Relaxed structures: In2SeS

The amount of Sb in a sheet of In2SeS was varied, by putting it in place of one Se atom in cells of 36 and 16 atoms. In each cell the atoms and the in-plane lattice relaxed.

Sb substituting for Se in a sheet of In2SeS, 11.1% Sb, spin-polarized, relaxed in PBEsol (GPAW):
36
Lattice="11.7096 0 0 -5.8548 10.1408 0 0 0 18.2979" pbc="T T F"
S 1.952 1.127 6.501
S 5.851 1.124 6.511
S 9.762 1.124 6.511
S 0.004 4.505 6.511
S 3.899 4.505 6.511
S 7.806 4.507 6.485
S -1.951 7.892 6.511
S 1.952 7.887 6.508
S 5.855 7.892 6.511
In 7.806 2.258 7.643
In -1.955 5.632 7.643
In 5.858 5.632 7.643
In 0.005 2.251 7.668
In 3.898 2.251 7.668
In 1.952 5.637 7.664
In -3.903 9.02 7.668
In 0.002 9.013 7.664
In 3.901 9.013 7.664
In 0.07 2.213 10.439
In 3.834 2.213 10.439
In 7.806 2.266 10.408
In -1.962 5.628 10.408
In 1.952 5.637 10.432
In 5.866 5.628 10.408
In 0.003 9.013 10.432
In 3.901 9.013 10.432
In -3.903 9.094 10.439
Se 5.858 1.133 11.751
Se 9.755 1.133 11.751
Se -0.007 4.507 11.751
Se 3.911 4.507 11.751
Se 7.806 4.507 11.762
Se -1.956 7.881 11.751
Se 1.952 7.887 11.771
Se 5.859 7.881 11.751
Sb 1.952 1.127 12.252

Sb substituting for Se in a sheet of In2SeS, 25% Sb, relaxed in PBEsol (GPAW):
16
Lattice="7.7673 0 0 -3.8836 6.7267 0 0 0 18.2979" pbc="T T F"
S 1.942 1.121 6.471
S 5.825 1.115 6.482
S 0.005 4.488 6.482
S 3.878 4.488 6.482
In 0 2.242 7.637
In 3.884 2.242 7.637
In -1.942 5.605 7.637
In 1.942 5.606 7.656
In 0.069 2.203 10.403
In 3.815 2.203 10.403
In 1.942 5.606 10.427
In -1.942 5.685 10.403
Se 5.825 1.137 11.752
Se -0.014 4.476 11.752
Se 3.898 4.476 11.752
Sb 1.942 1.121 12.23
